Relaxed structures: Cd2SnO4

One point defect at a time was put into Cd2SnO4: O vacancy (1-fold site); Cd vacancy; O interstitial. The perfect cell has 28 atoms. Its lattice was held, and the atoms relaxed.

Cd2SnO4 (Pbam), relaxed in PBEsol (VASP):
{"group": "Pbam", "cell": {"a": 5.589, "b": 9.953, "c": 3.207}, "sites": [["Cd", "4h", 0.0606, 0.3236, 0.5], ["O", "4g", 0.1343, 0.8069, 0], ["O", "4h", 0.2366, 0.039, 0.5], ["Sn", "2a", 0, 0, 0]]}

A neutral Cd vacancy in Cd2SnO4 (Pbam), 28-atom cell, relaxed in PBEsol (VASP):
27
Lattice="0 0 6.4141 5.5891 0 3.2071 0 9.9529 0" pbc="T T T"
O 1.274 0.29 1.604
O 1.524 5.419 1.604
Cd 2.4 8.145 1.604
O 4.812 1.882 3.082
Sn 2.764 5.005 3.202
O 3.515 6.938 3.236
O 0.717 7.969 3.213
Sn 5.541 9.901 3.196
O 2.213 2.99 3.344
O 1.251 0.353 4.811
Cd 3.647 2.306 4.811
Cd 0.372 3.161 4.811
O 4.069 4.646 4.811
O 1.408 5.306 4.811
Cd 5.236 6.624 4.811
Cd 2.451 8.299 4.811
O 4.244 9.621 4.811
O 2.213 2.99 6.277
Sn 2.764 5.005 6.419
O 3.515 6.938 6.386
O 0.717 7.969 6.408
Sn 5.541 9.901 6.425
O 4.812 1.882 6.539
Cd 2.956 1.727 8.018
O 4.108 4.612 8.018
Cd 5.219 6.709 8.018
O 4.215 9.482 8.018

A neutral O interstitial in Cd2SnO4 (Pbam), 28-atom cell, relaxed in PBEsol (VASP):
29
Lattice="0 0 6.4141 5.5891 0 3.2071 0 9.9529 0" pbc="T T T"
O 1.293 0.405 1.616
Cd 0.349 3.253 1.632
O 1.456 5.357 1.578
Cd 2.518 8.254 1.565
O 3.546 6.831 3.106
O 0.719 8.081 3.144
O 2.073 3.041 3.181
Sn 2.802 4.945 3.166
Sn 0.094 0.098 3.294
O 4.857 1.897 3.302
O 4.168 9.069 4.28
Cd 2.317 7.927 4.741
O 1.385 0.459 4.819
Cd 3.165 1.895 4.849
O 4.095 4.57 4.789
O 1.484 5.394 4.781
Cd 5.255 6.768 4.754
Cd 0.358 3.253 4.865
O 3.896 9.795 5.516
Sn 0.102 0.023 6.37
O 2.035 3.07 6.427
Sn 2.803 4.976 6.404
O 3.565 6.874 6.387
O 0.823 8.031 6.382
O 4.923 2.035 6.508
Cd 3.18 1.754 8.038
O 4.12 4.556 7.99
Cd 5.222 6.718 7.967
O 4.321 9.621 8.057
